Relaxed structures: InAlS2

In InAlS2, every S atom was replaced by Se or Te. Each began in the structure of InAlS2, and the atoms and the lattice relaxed within its symmetry.

InAlSe2 (C2/m), unstable to distortion according to a learned potential, relaxed in HSE06 (our DFT code):
{"group": "C2/m", "cell": {"a": 11.243, "b": 6.018, "c": 7.038, "beta": 93.35}, "sites": [["Al", "4g", 0, 0.2525, 0], ["In", "4i", 0.2339, 0, 0.5628], ["Se", "4i", 0.0103, 0, 0.7384], ["Se", "4i", 0.1644, 0.5, 0.0407]]}

InAlSe2 (C2/m), unstable to distortion according to a learned potential, relaxed in LDA (CP2K):
{"group": "C2/m", "cell": {"a": 10.754, "b": 5.922, "c": 6.88, "beta": 93.47}, "sites": [["Al", "4g", 0, 0.2537, 0], ["In", "4i", 0.2333, 0, 0.5529], ["Se", "4i", 0.0039, 0, 0.732], ["Se", "4i", 0.1727, 0.5, 0.0344]]}

InAlTe2 (C2/m), unstable to distortion according to a learned potential, relaxed in PBEsol (our DFT code):
{"group": "C2/m", "cell": {"a": 11.527, "b": 6.357, "c": 7.7, "beta": 93.04}, "sites": [["Al", "4g", 0, 0.249, 0], ["In", "4i", 0.2371, 0, 0.6573], ["Te", "4i", 0.0306, 0, 0.2703], ["Te", "4i", 0.1753, 0.5, 0.9427]]}

InAlTe2 (C2/m), unstable to distortion according to a learned potential, relaxed in HSE06 (our DFT code):
{"group": "C2/m", "cell": {"a": 11.882, "b": 6.559, "c": 8.029, "beta": 93.24}, "sites": [["Al", "4g", 0, 0.2484, 0], ["In", "4i", 0.2357, 0, 0.6635], ["Te", "4i", 0.0236, 0, 0.2556], ["Te", "4i", 0.1681, 0.5, 0.9575]]}

InAlTe2 (C2/m), unstable to distortion according to a learned potential, relaxed in LDA (CP2K):
{"group": "C2/m", "cell": {"a": 11.449, "b": 6.355, "c": 7.615, "beta": 92.78}, "sites": [["Al", "4g", 0, 0.2496, 0], ["In", "4i", 0.2377, 0, 0.6486], ["Te", "4i", 0.0273, 0, 0.2699], ["Te", "4i", 0.1754, 0.5, 0.9492]]}

InAlSe2 (C2/m), held on the lattice of InAlS2, relaxed in r2SCAN (our DFT code):
{"group": "C2/m", "cell": {"a": 10.614, "b": 5.791, "c": 6.658, "beta": 93.08}, "sites": [["Al", "4g", 0, 0.2547, 0], ["In", "4i", 0.2358, 0, 0.5424], ["Se", "4i", 0.0036, 0, 0.7269], ["Se", "4i", 0.1755, 0.5, 0.0274]]}

InAlSe2 (C2/m), held on the lattice of InAlS2, relaxed in PBEsol (our DFT code):
{"group": "C2/m", "cell": {"a": 10.342, "b": 5.793, "c": 6.594, "beta": 93.26}, "sites": [["Al", "4g", 0, 0.2542, 0], ["In", "4i", 0.24, 0, 0.5443], ["Se", "4i", 0.0001, 0, 0.277], ["Se", "4i", 0.1813, 0.5, 0.0172]]}

InAlSe2 (C2/m), held on the lattice of InAlS2, relaxed in HSE06 (our DFT code):
{"group": "C2/m", "cell": {"a": 10.743, "b": 5.778, "c": 6.666, "beta": 93.23}, "sites": [["Al", "4g", 0, 0.2545, 0], ["In", "4i", 0.2352, 0, 0.5445], ["Se", "4i", 0.0052, 0, 0.7266], ["Se", "4i", 0.174, 0.5, 0.03]]}

InAlSe2 (C2/m), held on the lattice of InAlS2, relaxed in LDA (CP2K):
{"group": "C2/m", "cell": {"a": 10.171, "b": 5.735, "c": 6.516, "beta": 93.03}, "sites": [["Al", "4g", 0, 0.2544, 0], ["In", "4i", 0.2412, 0, 0.5428], ["Se", "4i", 0.0009, 0, 0.2772], ["Se", "4i", 0.1824, 0.5, 0.016]]}
